Relaxed structures: NaSbF6

Hydrostatic pressure was applied to NaSbF6. The atoms and the lattice relaxed at each pressure.

NaSbF6 (Fm-3m), relaxed in r2SCAN (VASP):
{"group": "Fm-3m", "cell": {"a": 8.274}, "sites": [["F", "24e", 0, 0, 0.2287], ["Na", "4b", 0, 0, 0.5], ["Sb", "4a", 0, 0, 0]]}

NaSbF6 (Fm-3m), relaxed in LDA (CP2K):
{"group": "Fm-3m", "cell": {"a": 8.214}, "sites": [["F", "24e", 0, 0, 0.2324], ["Na", "4b", 0, 0, 0.5], ["Sb", "4a", 0, 0, 0]]}

NaSbF6 (Fm-3m), at 1.5 GPa, relaxed in r2SCAN (VASP) (doubtful):
{"group": "Fm-3m", "cell": {"a": 8.152}, "sites": [["F", "24e", 0, 0, 0.2314], ["Na", "4b", 0, 0, 0.5], ["Sb", "4a", 0, 0, 0]]}

NaSbF6 (Fm-3m), at 1.5 GPa, relaxed in PBEsol (Quantum ESPRESSO):
{"group": "Fm-3m", "cell": {"a": 8.271}, "sites": [["F", "24e", 0, 0, 0.23], ["Na", "4b", 0, 0, 0.5], ["Sb", "4a", 0, 0, 0]]}

NaSbF6 (Fm-3m), at 1.5 GPa, relaxed in LDA (CP2K):
{"group": "Fm-3m", "cell": {"a": 8.094}, "sites": [["F", "24e", 0, 0, 0.2351], ["Na", "4b", 0, 0, 0.5], ["Sb", "4a", 0, 0, 0]]}

NaSbF6 (Fm-3m), at 3 GPa, relaxed in r2SCAN (VASP) (doubtful):
{"group": "Fm-3m", "cell": {"a": 8.058}, "sites": [["F", "24e", 0, 0, 0.2335], ["Na", "4b", 0, 0, 0.5], ["Sb", "4a", 0, 0, 0]]}

NaSbF6 (Fm-3m), at 3 GPa, relaxed in PBEsol (Quantum ESPRESSO):
{"group": "Fm-3m", "cell": {"a": 8.158}, "sites": [["F", "24e", 0, 0, 0.2325], ["Na", "4b", 0, 0, 0.5], ["Sb", "4a", 0, 0, 0]]}

NaSbF6 (Fm-3m), at 3 GPa, relaxed in LDA (CP2K):
{"group": "Fm-3m", "cell": {"a": 8.004}, "sites": [["F", "24e", 0, 0, 0.237], ["Na", "4b", 0, 0, 0.5], ["Sb", "4a", 0, 0, 0]]}

NaSbF6 (Fm-3m), at 6 GPa, relaxed in r2SCAN (VASP):
{"group": "Fm-3m", "cell": {"a": 7.921}, "sites": [["F", "24e", 0, 0, 0.2365], ["Na", "4b", 0, 0, 0.5], ["Sb", "4a", 0, 0, 0]]}

NaSbF6 (Fm-3m), at 6 GPa, relaxed in PBEsol (Quantum ESPRESSO):
{"group": "Fm-3m", "cell": {"a": 7.998}, "sites": [["F", "24e", 0, 0, 0.2359], ["Na", "4b", 0, 0, 0.5], ["Sb", "4a", 0, 0, 0]]}

NaSbF6 (Fm-3m), at 6 GPa, relaxed in LDA (CP2K):
{"group": "Fm-3m", "cell": {"a": 7.868}, "sites": [["F", "24e", 0, 0, 0.2397], ["Na", "4b", 0, 0, 0.5], ["Sb", "4a", 0, 0, 0]]}
